Relaxed structures: PbSiGe2

Films of PbSiGe2 with (11-20) faces were cut to different thicknesses. Each has the bulk's composition, and bare surfaces. Indices refer to the conventional cell of the ordered crystal (P3m1). The in-plane lattice was held at the bulk's, and all atoms relaxed.

The (11-20) surface of PbSiGe2 (P3m1), 4.2 Å film, relaxed in PBE:
16
Lattice="14.0731 0 0 0 7.3299 0 0 0 15.116" pbc="T T F"
Ge 5.277 5.595 5.98
Pb 5.206 2.576 6.089
Pb 11.575 5.901 6.391
Ge 3.076 6.326 6.92
Ge 7.39 6.617 7.064
Si 13.322 4.021 7.406
Si 8.853 1.161 7.494
Ge 1.592 4.453 7.528
Ge 1.592 0.788 7.588
Si 8.853 4.826 7.622
Si 13.322 0.357 7.71
Ge 7.39 2.952 8.052
Ge 3.076 2.661 8.196
Pb 11.575 2.236 8.725
Pb 5.206 6.241 9.027
Ge 5.277 1.93 9.136

The (11-20) surface of PbSiGe2 (P3m1), 6.3 Å film, relaxed in PBE:
24
Lattice="14.0731 0 0 0 7.3299 0 0 0 17.232" pbc="T T F"
Pb 5.793 3.198 5.931
Si 12.799 4.003 6.023
Ge 8.608 3.603 6.328
Pb 12.005 1.516 6.819
Ge 2.309 5.89 7.055
Ge 0.81 3.887 7.153
Ge 4.791 5.551 7.194
Si 9.363 1.539 7.386
Ge 1.373 0.193 8.616
Pb 5.869 0.545 8.616
Ge 2.223 2.48 8.616
Ge 4.634 3.238 8.616
Si 8.413 4.338 8.616
Pb 11.825 4.687 8.616
Ge 8.494 6.919 8.616
Si 13.091 7.186 8.616
Si 9.363 1.539 9.846
Ge 4.791 5.551 10.038
Ge 0.81 3.887 10.079
Ge 2.309 5.89 10.177
Pb 12.005 1.516 10.413
Ge 8.608 3.603 10.904
Si 12.799 4.003 11.209
Pb 5.793 3.198 11.301

The (11-20) surface of PbSiGe2 (P3m1), 8.5 Å film, relaxed in PBE:
32
Lattice="14.0731 0 0 0 7.3299 0 0 0 19.3479" pbc="T T F"
Si 12.635 3.814 5.922
Pb 11.821 1.091 6.238
Pb 6.024 3.053 6.173
Ge 4.75 5.613 6.563
Ge 0.674 3.532 6.867
Ge 2.365 5.385 7.115
Ge 8.241 3.434 7.92
Si 9.758 1.544 8.078
Pb 5.329 0.549 8.257
Si 13.129 0.111 8.438
Ge 4.268 3.772 8.434
Ge 2.116 2.354 8.521
Pb 12.374 4.824 8.512
Ge 1.435 7.153 8.67
Ge 8.1 7.197 8.802
Si 9.567 5.215 8.884
Si 9.567 1.55 10.464
Ge 8.1 3.532 10.546
Ge 1.435 3.488 10.678
Pb 12.374 1.159 10.836
Ge 2.116 6.019 10.827
Ge 4.268 0.108 10.914
Si 13.129 3.776 10.91
Pb 5.329 4.214 11.091
Si 9.758 5.209 11.27
Ge 8.241 7.099 11.428
Ge 2.365 1.72 12.233
Ge 0.674 7.197 12.481
Ge 4.75 1.948 12.785
Pb 11.821 4.756 13.109
Pb 6.024 6.717 13.175
Si 12.635 0.149 13.425

The (11-20) surface of PbSiGe2 (P3m1), 10.6 Å film, relaxed in PBE:
40
Lattice="14.0731 0 0 0 7.3299 0 0 0 21.4639" pbc="T T F"
Pb 5.799 2.777 5.891
Si 12.739 4.01 5.893
Pb 12.005 1.278 6.102
Ge 4.782 5.378 6.69
Ge 0.681 3.665 7.022
Ge 2.382 5.494 7.136
Ge 8.249 3.391 7.192
Si 9.732 1.551 7.544
Pb 5.611 0.341 8.291
Si 12.991 0.155 8.423
Ge 4.353 3.351 8.365
Pb 12.065 4.927 8.458
Ge 2.015 2.378 8.652
Si 9.261 4.947 8.7
Ge 1.33 7.231 8.651
Ge 8.414 7.282 8.739
Si 9.248 1.228 10.732
Pb 12.042 1.223 10.732
Ge 8.573 3.64 10.732
Ge 1.281 3.662 10.732
Si 12.953 3.763 10.732
Pb 5.733 4.065 10.732
Ge 2.164 6.072 10.732
Ge 4.65 6.631 10.732
Ge 8.414 7.282 12.725
Ge 2.015 2.378 12.812
Si 9.261 4.947 12.764
Ge 1.33 7.231 12.813
Si 12.991 0.155 13.041
Pb 12.065 4.927 13.006
Ge 4.353 3.351 13.099
Pb 5.611 0.341 13.173
Si 9.732 1.551 13.92
Ge 8.249 3.391 14.272
Ge 2.382 5.494 14.328
Ge 0.681 3.665 14.442
Ge 4.782 5.378 14.774
Pb 12.005 1.278 15.361
Pb 5.799 2.777 15.573
Si 12.739 4.01 15.571
